Relaxed structures: AuSbS2

One point defect at a time was put into AuSbS2: S vacancy (site 1 of 2); S vacancy (site 2 of 2); Sb vacancy. The perfect cell has 32 atoms. Its lattice was held, and the atoms relaxed.

AuSbS2 (P-1), relaxed in r2SCAN+D3(BJ) (our DFT code):
{"group": "P-1", "cell": {"a": 5.438, "b": 6.528, "c": 6.57, "alpha": 62.75, "beta": 83.09, "gamma": 78.96}, "sites": [["Au", "2i", 0.0479, 0.527, 0.2338], ["S", "2i", 0.2321, 0.1331, 0.8664], ["S", "2i", 0.4188, 0.2786, 0.2786], ["Sb", "2i", 0.3475, 0.902, 0.3131]]}

AuSbS2 (P-1), relaxed in rVV10 (our DFT code):
{"group": "P-1", "cell": {"a": 5.429, "b": 6.596, "c": 6.699, "alpha": 63.06, "beta": 83.77, "gamma": 80.0}, "sites": [["Au", "2i", 0.051, 0.5249, 0.2348], ["S", "2i", 0.2291, 0.1342, 0.8631], ["S", "2i", 0.4283, 0.2816, 0.2749], ["Sb", "2i", 0.3427, 0.9016, 0.313]]}

AuSbS2 (P-1), relaxed in r2SCAN+D3(BJ)-ATM (our DFT code):
{"group": "P-1", "cell": {"a": 5.592, "b": 6.497, "c": 6.561, "alpha": 62.52, "beta": 84.79, "gamma": 78.73}, "sites": [["Au", "2i", 0.0402, 0.5292, 0.2295], ["S", "2i", 0.2294, 0.1243, 0.8623], ["S", "2i", 0.4035, 0.2785, 0.2761], ["Sb", "2i", 0.3608, 0.8942, 0.3102]]}

AuSbS2 (P-1), relaxed in HSE06+D3 (VASP):
{"group": "P-1", "cell": {"a": 5.478, "b": 6.657, "c": 6.704, "alpha": 64.39, "beta": 76.64, "gamma": 83.71}, "sites": [["Au", "2i", 0.0541, 0.2346, 0.5312], ["S", "2i", 0.2282, 0.8698, 0.131], ["S", "2i", 0.4209, 0.2892, 0.2708], ["Sb", "2i", 0.3558, 0.3012, 0.9166]]}

A neutral S vacancy (site 1 of 2) in AuSbS2 (P-1), 32-atom cell, relaxed in r2SCAN+D3(BJ) (our DFT code):
31
Lattice="5.2489 -2.3219 6.9575 -6.7947 3.7797 4.5413 -9.4286 -6.6142 -1.0321" pbc="T T T"
Au -4.283 -4.17 0.875
Sb -7.549 -6.684 1.026
Sb -3.528 -0.207 1.392
S -2.735 -2.53 1.456
S -14.762 -3.593 2.918
Sb -7.762 -2.814 2.95
Au -9.805 -4.517 3.007
S -8.369 -0.36 3.006
Au -6.563 1.067 3.447
S -6.598 -6.521 3.566
S -2.149 0.265 3.788
Au -5.066 -4.83 4.016
Sb -1.807 -2.179 4.109
S -4.17 -2.774 4.649
S -11.996 -2.458 4.813
S 1.236 -2.898 5.676
S -7.195 -2.104 5.755
Au -6.164 -0.112 6.314
S -8.331 -5.055 6.561
Au -4.595 -6.455 6.834
S -1.662 -1.882 6.752
S -4.439 1.319 6.845
Sb -9.14 -2.779 7.019
S -3.028 -4.862 7.288
Sb -3.962 -2.566 7.345
S 3.899 -1.875 7.389
Au -0.582 0.042 7.351
Sb -7.233 -5.258 9.166
S -8.017 -2.848 9.31
Sb -3.309 1.476 9.357
Au -6.49 -1.156 9.664

A neutral S vacancy (site 1 of 2) in AuSbS2 (P-1), 32-atom cell, relaxed in rVV10 (our DFT code):
31
Lattice="5.1883 -2.3061 7.0721 -6.7874 3.7918 4.6824 -9.4631 -6.7797 -1.0111" pbc="T T T"
Au -4.303 -4.244 0.904
Sb -7.611 -6.862 1.056
S -2.72 -2.581 1.497
Sb -3.559 -0.218 1.458
S -14.809 -3.743 3.027
Au -9.822 -4.667 3.133
Sb -7.754 -2.891 3.089
S -8.447 -0.404 3.129
Au -6.594 1.034 3.55
S -6.724 -6.654 3.681
S -2.215 0.271 3.903
Au -5.142 -4.951 4.108
Sb -1.814 -2.223 4.222
S -4.232 -2.855 4.744
S -12 -2.574 4.983
S 1.163 -2.912 5.759
S -7.239 -2.175 5.95
Au -6.161 -0.149 6.492
S -8.407 -5.15 6.709
S -1.701 -1.926 6.923
Au -4.638 -6.571 7.02
S -4.369 1.282 6.981
Sb -9.259 -2.831 7.21
S -3.024 -4.961 7.465
Sb -4.058 -2.644 7.494
Au -0.639 0.07 7.482
S 3.857 -1.86 7.553
Sb -7.292 -5.374 9.368
S -8.13 -2.924 9.561
Sb -3.316 1.482 9.598
Au -6.563 -1.205 9.893

A neutral S vacancy (site 1 of 2) in AuSbS2 (P-1), 32-atom cell, relaxed in r2SCAN+D3(BJ)-ATM (our DFT code):
31
Lattice="5.3307 -2.3412 6.8623 -7.0706 3.7154 4.5754 -9.7388 -6.581 -0.8653" pbc="T T T"
Au -4.491 -4.156 0.953
Sb -7.81 -6.621 1.157
Sb -3.609 -0.189 1.409
S -2.901 -2.537 1.471
S -15.324 -3.548 3.086
Sb -8.082 -2.851 3.076
S -8.614 -0.38 3.119
Au -10.167 -4.497 3.171
Au -6.802 1.054 3.513
S -6.804 -6.51 3.683
S -2.23 0.248 3.823
Au -5.251 -4.828 4.084
Sb -1.968 -2.209 4.13
S -4.349 -2.757 4.664
S -12.519 -2.506 4.981
S 1.197 -2.867 5.602
S -7.44 -2.211 5.834
Au -6.446 -0.182 6.326
S -8.749 -5.104 6.642
S -1.784 -1.972 6.777
S -4.728 1.272 6.822
Au -4.882 -6.482 6.901
Sb -9.453 -2.792 7.044
S -3.293 -4.899 7.308
S 3.931 -1.951 7.332
Au -0.71 -0.028 7.32
Sb -4.115 -2.568 7.369
Sb -7.677 -5.318 9.258
Sb -3.591 1.363 9.332
S -8.373 -2.879 9.356
Au -6.819 -1.201 9.677

A neutral S vacancy (site 1 of 2) in AuSbS2 (P-1), 32-atom cell, relaxed in HSE06+D3 (VASP):
31
Lattice="5.2575 -2.4204 6.9868 -7.0631 4.0871 4.8034 -9.3638 -6.5132 -0.9696" pbc="T T T"
Au -4.305 -4.064 0.978
Sb -7.517 -6.717 1.101
Sb -3.545 -0.121 1.419
S -2.766 -2.43 1.551
Sb -12.709 -2.549 2.586
Sb -7.897 -2.593 3.142
S -8.511 -0.165 3.134
Au -9.982 -4.255 3.169
S -14.964 -3.247 3.258
S -6.604 -6.459 3.648
Au -6.769 1.307 3.641
S -2.334 0.398 3.85
Au -5.105 -4.754 4.105
Sb -1.9 -2.015 4.207
S -4.198 -2.726 4.79
S -12.296 -2.02 5.149
S 1.218 -2.915 5.724
S -7.257 -1.932 5.938
Au -6.235 0.038 6.568
S -1.738 -1.769 6.833
S -8.357 -4.895 6.923
Au -4.512 -6.419 7.014
S -4.593 1.546 7.13
Sb -9.19 -2.618 7.175
S -2.979 -4.803 7.49
Sb -3.98 -2.551 7.463
S 3.881 -1.906 7.456
Au -0.658 0.115 7.529
S -8.239 -2.573 9.52
Sb -3.615 1.781 9.693
Au -6.757 -0.854 9.929

A neutral S vacancy (site 2 of 2) in AuSbS2 (P-1), 32-atom cell, relaxed in r2SCAN+D3(BJ) (our DFT code):
31
Lattice="5.2489 -2.3219 6.9575 -6.7947 3.7797 4.5413 -9.4286 -6.6142 -1.0321" pbc="T T T"
Au -4.332 -4.002 0.871
Sb -7.75 -6.671 1.061
S -2.619 -2.522 1.403
Sb -3.437 -0.176 1.405
S -8.278 -0.189 2.936
S -14.853 -3.393 2.98
Sb -7.198 -2.348 3.229
Au -6.605 1.359 3.305
Au -10.286 -5.258 3.359
S -6.909 -6.416 3.629
S -9.447 -3.18 3.796
Au -5.214 -4.934 4.015
S -2.454 -0.203 3.979
Sb -1.724 -2.56 4.056
S -4.091 -3.022 4.582
S -12.289 -2.163 4.824
S 1.385 -2.949 5.709
S -6.948 -2.129 5.748
Au -5.877 -0.175 6.424
S -5.588 -7.892 6.546
Sb -9.253 -2.884 6.462
S -8.537 -5.252 6.613
S -1.569 -2.448 6.741
S -4.275 1.406 6.89
Au -4.696 -5.527 7.122
Sb -4.005 -2.944 7.262
Au -0.673 -0.337 7.285
S -8.049 -2.668 8.966
Sb -7.372 -5.053 9.107
Au -6.35 -1.186 9.517
Sb -3.264 1.752 9.486

A neutral S vacancy (site 2 of 2) in AuSbS2 (P-1), 32-atom cell, relaxed in rVV10 (our DFT code):
31
Lattice="5.1883 -2.3061 7.0721 -6.7874 3.7918 4.6824 -9.4631 -6.7797 -1.0111" pbc="T T T"
Au -4.338 -4.082 0.934
Sb -7.821 -6.806 1.109
S -2.57 -2.595 1.442
Sb -3.454 -0.216 1.441
S -8.324 -0.245 3.043
S -14.901 -3.526 3.103
Sb -7.192 -2.435 3.348
Au -6.622 1.333 3.428
Au -10.365 -5.406 3.475
S -7.009 -6.549 3.756
S -9.498 -3.287 3.898
Au -5.26 -5.061 4.13
S -2.548 -0.202 4.106
Sb -1.711 -2.583 4.172
S -4.129 -3.095 4.679
S -12.308 -2.263 5.009
S 1.32 -2.984 5.791
S -6.993 -2.19 5.925
Sb -9.364 -2.974 6.614
Au -5.91 -0.176 6.576
S -5.649 -8.072 6.729
S -8.567 -5.386 6.773
S -1.593 -2.494 6.92
S -4.251 1.406 7.036
Au -4.783 -5.629 7.296
Sb -4.085 -2.982 7.422
Au -0.707 -0.333 7.469
S -8.169 -2.745 9.205
Sb -7.427 -5.169 9.307
Au -6.42 -1.257 9.746
Sb -3.273 1.754 9.712

A neutral S vacancy (site 2 of 2) in AuSbS2 (P-1), 32-atom cell, relaxed in r2SCAN+D3(BJ)-ATM (our DFT code):
31
Lattice="5.3307 -2.3412 6.8623 -7.0706 3.7154 4.5754 -9.7388 -6.581 -0.8653" pbc="T T T"
Au -4.531 -4.01 0.928
Sb -7.992 -6.578 1.171
S -2.819 -2.519 1.419
Sb -3.533 -0.142 1.425
S -15.411 -3.317 3.122
S -8.506 -0.209 3.059
Sb -7.544 -2.422 3.32
Au -6.82 1.339 3.382
Au -10.65 -5.266 3.507
S -7.128 -6.392 3.746
S -9.823 -3.17 3.896
S -2.522 -0.235 3.989
Au -5.424 -4.915 4.101
Sb -1.924 -2.622 4.07
S -4.313 -2.974 4.6
S -12.741 -2.274 5.008
S 1.313 -2.895 5.645
S -7.239 -2.229 5.84
Au -6.213 -0.226 6.435
S -5.849 -7.939 6.638
Sb -9.568 -2.914 6.561
S -8.941 -5.302 6.694
S -1.732 -2.508 6.753
S -4.611 1.364 6.859
Au -4.896 -5.534 7.127
Sb -4.185 -2.961 7.281
Au -0.806 -0.397 7.251
S -8.348 -2.738 9.054
Sb -7.781 -5.143 9.222
Sb -3.556 1.64 9.478
Au -6.659 -1.233 9.564

A neutral S vacancy (site 2 of 2) in AuSbS2 (P-1), 32-atom cell, relaxed in HSE06+D3 (VASP):
31
Lattice="5.2575 -2.4204 6.9868 -7.0631 4.0871 4.8034 -9.3638 -6.5132 -0.9696" pbc="T T T"
Au -4.296 -3.96 0.93
Sb -7.621 -6.708 1.1
Sb -3.45 -0.11 1.422
S -2.645 -2.435 1.497
S -8.396 0.017 3.081
S -15.016 -3.044 3.28
Au -10.413 -5.003 3.531
Sb -7.372 -2.129 3.464
Au -6.774 1.593 3.508
S -6.863 -6.375 3.69
S -2.573 -0.097 4.021
Au -5.255 -4.821 4.125
S -9.603 -2.939 4.053
Sb -1.856 -2.432 4.201
S -4.207 -2.885 4.734
S -12.472 -1.824 5.112
S 1.344 -2.948 5.773
S -7.062 -1.937 5.967
S -5.521 -7.841 6.667
Sb -9.34 -2.703 6.692
Au -5.99 0.004 6.67
S -8.62 -5.035 6.905
S -1.651 -2.344 6.856
Au -4.651 -5.489 7.244
S -4.444 1.622 7.187
Sb -4.052 -2.885 7.392
Au -0.773 -0.243 7.44
S -8.254 -2.411 9.219
Sb -7.556 -4.756 9.471
Au -6.64 -0.863 9.816
Sb -3.563 2.03 9.847

A neutral Sb vacancy in AuSbS2 (P-1), 32-atom cell, spin-polarized, relaxed in r2SCAN+D3(BJ) (our DFT code):
31
Lattice="5.2489 -2.3219 6.9575 -6.7947 3.7797 4.5413 -9.4286 -6.6142 -1.0321" pbc="T T T"
Sb -3.461 -0.294 1.106
S -6.386 -5.578 1.364
Au -4.595 -4.105 1.397
S -2.771 -2.675 1.358
S -7.97 -0.124 2.978
S -14.419 -3.578 3.13
Sb -7.411 -2.518 3.162
S -6.49 -6.376 3.297
Au -10.53 -5.054 3.375
Au -6.201 1.286 3.364
S -2.521 -0.091 3.692
Sb -1.803 -2.425 3.94
S -9.719 -2.996 4.015
Au -4.966 -5.002 4.339
S -4.088 -2.941 4.795
S 1.407 -3.016 5.397
S -7.051 -1.994 5.863
Au -5.828 -0.103 6.355
S -8.346 -5.035 6.457
S -4.094 1.355 6.518
Sb -9.266 -2.677 6.626
S -1.45 -2.061 6.615
Au -4.592 -6.542 6.993
S 3.935 -1.851 7.187
Au -0.486 -0.056 7.171
Sb -3.738 -2.548 7.418
S -3.074 -4.935 7.614
Sb -7.275 -5.092 8.782
Sb -3.287 1.467 8.853
S -8.105 -2.811 9.257
Au -6.468 -1.211 9.407

A neutral Sb vacancy in AuSbS2 (P-1), 32-atom cell, spin-polarized, relaxed in rVV10 (our DFT code):
31
Lattice="5.1883 -2.3061 7.0721 -6.7874 3.7918 4.6824 -9.4631 -6.7797 -1.0111" pbc="T T T"
Sb -3.447 -0.323 1.147
S -6.473 -5.679 1.402
Au -4.637 -4.186 1.421
S -2.755 -2.763 1.397
S -8.035 -0.147 3.103
S -14.439 -3.71 3.259
Sb -7.433 -2.587 3.271
S -6.585 -6.491 3.365
Au -10.601 -5.206 3.494
Au -6.22 1.284 3.471
S -2.614 -0.101 3.825
S -9.797 -3.091 4.124
Sb -1.804 -2.464 4.056
Au -5.03 -5.112 4.45
S -4.15 -3.002 4.896
S 1.36 -3.04 5.485
S -7.085 -2.083 6.045
Au -5.896 -0.113 6.516
S -8.372 -5.163 6.606
S -4.106 1.343 6.684
Sb -9.355 -2.771 6.805
S -1.468 -2.117 6.795
Au -4.665 -6.663 7.182
Au -0.505 -0.055 7.322
S 3.954 -1.882 7.368
Sb -3.827 -2.582 7.573
S -3.12 -5.012 7.775
Sb -7.303 -5.207 8.998
Sb -3.283 1.451 9.047
S -8.199 -2.894 9.511
Au -6.528 -1.275 9.661

A neutral Sb vacancy in AuSbS2 (P-1), 32-atom cell, spin-polarized, relaxed in r2SCAN+D3(BJ)-ATM (our DFT code):
31
Lattice="5.3307 -2.3412 6.8623 -7.0706 3.7154 4.5754 -9.7388 -6.581 -0.8653" pbc="T T T"
Sb -3.57 -0.262 1.115
S -6.577 -5.575 1.436
Au -4.808 -4.081 1.446
S -2.974 -2.664 1.375
S -8.218 -0.177 3.096
S -15.005 -3.543 3.311
Sb -7.709 -2.583 3.256
S -6.672 -6.357 3.382
Au -6.452 1.246 3.433
Au -10.893 -5.047 3.532
S -2.614 -0.097 3.721
Sb -1.985 -2.451 3.971
S -10.031 -2.993 4.113
Au -5.134 -4.981 4.39
S -4.283 -2.902 4.815
S 1.331 -2.954 5.32
S -7.303 -2.105 5.958
Au -6.101 -0.183 6.365
S -4.38 1.296 6.49
S -8.765 -5.077 6.574
S -1.596 -2.127 6.643
Sb -9.555 -2.681 6.716
Au -4.869 -6.559 7.022
S 3.947 -1.921 7.116
Au -0.626 -0.109 7.15
Sb -3.903 -2.56 7.445
S -3.324 -4.971 7.614
Sb -3.584 1.366 8.832
Sb -7.714 -5.178 8.91
S -8.417 -2.858 9.356
Au -6.776 -1.258 9.447
